Orthorhombic Mg4Mn4Sn2SiGe from first principles

Mg4Mn4Sn2SiGe was derived from MgMnSi (P4/nmm) by replacing 25% of the Si by Ge in an ordered pattern, then replacing 66.7% of the Si by Sn in an ordered pattern.

Structure relaxed by r2SCAN in our DFT code. Relaxed separately: the hybrid HSE06 (our DFT code).

Computing times, on virtual CPUs of a shared AMD EPYC server
Method | k-points | One run
r2SCAN (our DFT code) | 6×6×6 | 3 min on 2 CPUs
SCAN (VASP) | 6×6×6 | not given
HSE06 (our DFT code) | 6×6×6 | 1.8 min on 16 CPUs
PBEsol+DMFT (w2dynamics) | 6×6×6 | not given
One run is the wall time to compute the 12-atom cell from scratch, at fixed geometry with those k-points, plus any analysis of its bands, orbitals and charges, which differs between methods. DMFT's k-points and times are for primitive cells, which can have fewer atoms, and one run covers its bands and all the iterations of its loop.

r2SCAN tends to overstate a metal's moments. The formation energy's elemental references include antiferromagnetic fcc Mn. HSE06 tends to make a metal's bands too wide and its moments too large, so a GGA is often nearer to measurement. Bulk Mg4Mn4Sn2SiGe was computed with parallel spins. At its relaxed geometry under PBEsol, the lower of two antiparallel starts ends within 15 meV per magnetic atom, so the true order is left open. That test may not hold for r2SCAN, which finds much larger moments.

The crystal is orthorhombic (Imm2). Its primitive cell in extended XYZ format, in Å:
12
Lattice="-4.1322 0 -4.1322 -4.1861 0 4.1861 4.1591 6.6487 -0.027" pbc="T T T"
Mg -6.239 2.227 0.04
Mg -2.08 2.109 0.013
Mg 0.013 4.545 -2.08
Mg -0.013 4.384 2.08
Ge 2.08 5.042 -0.013
Sn -2.08 4.948 0.013
Sn -4.173 1.706 2.107
Si -4.146 1.555 -2.053
Mn -4.183 0.02 -4.055
Mn -4.109 0.02 -0.05
Mn -6.148 0.02 -2.089
Mn -2.143 0.02 -2.016

At 0 K, r2SCAN finds no imaginary vibration at the zone centre. Its r2SCAN energy of mixing from Mg4Mn4Si3Ge and Mg4Mn4Sn3Ge in the I4mm structure is +18 meV/atom.

Formation energy (eV/atom): r2SCAN gives −0.176, HSE06 gives −0.150
Spin moment per atom (μB): r2SCAN gives 1.20, HSE06 gives 1.39
Volume per atom (Å³): r2SCAN gives 19.17, HSE06 gives 20.33

It has no band gap in r2SCAN. It has none in HSE06 either. PBEsol in our DFT code disagrees on the spin moment per atom, giving 0.69 μB. Dynamical mean-field theory (PBEsol+DMFT in w2dynamics; U = 6 eV and J = 0.76 eV on Mn d) describes the paramagnet at 600 K. Such results depend on U and J. The paramagnet is a bad metal, in which d electrons of Mn scatter too strongly to form quasiparticles, so it has no mass enhancement. It has unscreened d moments of up to 3.2 μB.